Crystal record: CsAuS2 (Cmcm)

CsAuS2 was modelled from RbAuS2 (Cmcm) by replacing Rb by Cs.

How was it computed?
VASP relaxed the cell in HSE06, with PBE PAW potentials (S, Cs_sv, Au), a 450 eV cutoff, Gaussian smearing of 0.02 eV, 25% exact exchange screened at 0.2 1/Å, and energies, forces and stresses corrected to twice the k-points along each axis by r2SCAN's change. A copy was also relaxed with r2SCAN (VASP) and the machine-learned potential MACE-MPA-0.

Computing times, on virtual CPUs of a shared Intel Xeon server
Method | k-points | One run
HSE06 (VASP) | 3×3×3 | 5.7 min on 4 CPUs
r2SCAN (VASP) | 5×5×4 | 5.9 min on 1 CPU
TPSS (VASP) | 5×5×4 | 3.8 min on 2 CPUs
DD-r2SCANH (VASP) | 3×3×2 | 2.2 min on 6 CPUs
MACE-MPA-0 | n/a | under 1 s on 1 CPU
One run is the wall time to compute the 8-atom cell from scratch, at fixed geometry with those k-points, plus any analysis of its bands, orbitals and charges, which differs between methods. One run of DD-r2SCANH (VASP) leaves out the run for its permittivity. Semilocal runs correct the energies, forces and stresses of HSE06 (VASP) for a coarse k-mesh, and a single run's time leaves them out.

The formation energy's elemental references include the S8 molecule. The HSE06 k-mesh is coarse, which can put its gap about 0.05 eV off.

What does the calculation predict?
Method | Band gap (eV) | Formation energy (eV/atom) | Volume per atom (Å³) | Harmonic-mean electron mass (m_e)
HSE06 | 2.12 | −0.634 | 38.54 | 0.666
r2SCAN | 1.29 | −0.720 | 38.20 | 0.733
MACE-MPA-0 | n/a | −0.607 | 38.76 | n/a

In HSE06 the gap is indirect. The hybrid DD-r2SCANH in the program VASP disagrees on the band gap, giving 2.84 eV. MN12-L in the program VASP has no result, as it failed a test of convergence.

What is known of its stability?
At 0 K, MACE-MPA-0 finds a vibration that is very soft or unstable.

Where are the atoms?
data_CsAuS2
_symmetry_space_group_name_H-M 'Cmcm'
_symmetry_Int_Tables_number 63
_cell_length_a 6.152
_cell_length_b 14.308
_cell_length_c 7.006
_cell_angle_alpha 90
_cell_angle_beta 90
_cell_angle_gamma 90
loop_
_atom_site_label
_atom_site_fract_x
_atom_site_fract_y
_atom_site_fract_z
S1 0 0.3909 0.0026
Cs1 0 0.1737 0.75
Au1 0 0.5015 0.25